Relaxed structures: SiGe

In SiGe, a fraction x of the Ge atoms was replaced by C. Every composition used one cell of 8 atoms with 4 of these sites, and the atoms and the lattice relaxed.

Si2GeC (P-4m2), relaxed in PBEsol (VASP):
{"group": "P-4m2", "cell": {"a": 3.401, "c": 5.139}, "sites": [["C", "1a", 0, 0, 0], ["Ge", "1c", 0.5, 0.5, 0.5], ["Si", "2g", 0, 0.5, 0.1921]]}
